Relaxed structures: MgZr5Zn4

Films of MgZr5Zn4 with (101) faces were cut to different thicknesses. Each has the bulk's composition, and bare surfaces. Indices refer to the conventional cell of the ordered crystal (P4/mmm). On the cubic axes of the simpler crystal in which Mg and Zn aren't told apart, (101) is of the type {510}. The in-plane lattice was held at the bulk's, and all atoms relaxed.

The (101) surface of MgZr5Zn4 (P4/mmm), 6.5 Å film, relaxed in r2SCAN:
20
Lattice="17.2752 0 0 0 3.3508 0 0 0 18.8682" pbc="T T F"
Zn 9.535 0 6.134
Zr 2.173 1.675 6.954
Zr 4.955 1.675 7.249
Mg 16.371 0 7.392
Zn 13.296 0 7.467
Zr 7.879 1.675 7.751
Zr 11.013 1.675 7.886
Zn 3.236 0 8.931
Zn 5.99 0 9.293
Zr 14.622 1.675 9.365
Zr 0.735 1.675 9.503
Zn 9.367 0 9.576
Zn 12.122 0 9.937
Zr 4.344 1.675 10.982
Zr 7.478 1.675 11.117
Zn 2.062 0 11.401
Mg 16.261 0 11.476
Zr 10.402 1.675 11.619
Zr 13.185 1.675 11.914
Zn 5.822 0 12.734

The (101) surface of MgZr5Zn4 (P4/mmm), 6.5 Å film, relaxed in PBEsol:
20
Lattice="17.2087 0 0 0 3.3102 0 0 0 18.8682" pbc="T T F"
Zn 9.448 0 6.139
Zr 2.155 1.655 6.993
Zr 4.936 1.655 7.285
Mg 16.329 0 7.408
Zn 13.233 0 7.465
Zr 7.837 1.655 7.774
Zr 10.946 1.655 7.886
Zn 3.224 0 8.955
Zn 5.973 0 9.297
Zr 14.563 1.655 9.356
Zr 0.735 1.655 9.513
Zn 9.326 0 9.571
Zn 12.074 0 9.913
Zr 4.352 1.655 10.982
Zr 7.462 1.655 11.094
Zn 2.066 0 11.403
Mg 16.178 0 11.46
Zr 10.363 1.655 11.583
Zr 13.144 1.655 11.875
Zn 5.85 0 12.729

The (101) surface of MgZr5Zn4 (P4/mmm), 9.7 Å film, relaxed in r2SCAN:
30
Lattice="17.2752 0 0 0 3.3508 0 0 0 22.1166" pbc="T T F"
Zn 10.216 0 6.584
Zr 1.878 1.675 6.633
Zn 13.178 0 7.156
Mg 16.44 0 7.205
Zr 4.839 1.675 7.275
Zr 8.145 1.675 7.813
Zr 11.321 1.675 8.515
Zn 2.849 0 8.591
Zr 14.471 1.675 9.034
Zn 6.128 0 9.074
Zr 0.692 1.675 9.507
Zn 9.296 0 9.763
Zr 4.128 1.675 10.444
Zn 12.724 0 10.627
Mg 15.997 0 11.058
Zr 7.359 1.675 11.058
Zn 1.995 0 11.49
Zr 10.59 1.675 11.673
Zn 5.423 0 12.354
Zr 14.026 1.675 12.609
Zn 8.59 0 13.042
Zr 0.248 1.675 13.083
Zn 11.87 0 13.525
Zr 3.397 1.675 13.601
Zr 6.574 1.675 14.304
Zr 9.879 1.675 14.842
Mg 15.554 0 14.912
Zn 1.54 0 14.96
Zn 4.502 0 15.533
Zr 12.84 1.675 15.484

The (101) surface of MgZr5Zn4 (P4/mmm), 9.7 Å film, relaxed in PBEsol:
30
Lattice="17.2087 0 0 0 3.3102 0 0 0 22.1166" pbc="T T F"
Zn 10.196 0 6.596
Zr 1.89 1.655 6.752
Zn 13.104 0 7.2
Mg 16.331 0 7.27
Zr 4.812 1.655 7.325
Zr 8.106 1.655 7.742
Zr 11.248 1.655 8.563
Zn 2.871 0 8.69
Zn 6.172 0 9.062
Zr 14.36 1.655 9.087
Zr 0.69 1.655 9.514
Zn 9.189 0 9.702
Zr 4.19 1.655 10.48
Zn 12.627 0 10.671
Mg 15.935 0 11.058
Zr 7.331 1.655 11.058
Zn 2.034 0 11.446
Zr 10.472 1.655 11.636
Zn 5.473 0 12.414
Zr 13.972 1.655 12.602
Zr 0.302 1.655 13.029
Zn 8.49 0 13.054
Zn 11.791 0 13.427
Zr 3.414 1.655 13.554
Zr 6.555 1.655 14.375
Mg 15.539 0 14.846
Zr 9.849 1.655 14.791
Zn 1.558 0 14.916
Zr 12.772 1.655 15.365
Zn 4.466 0 15.521
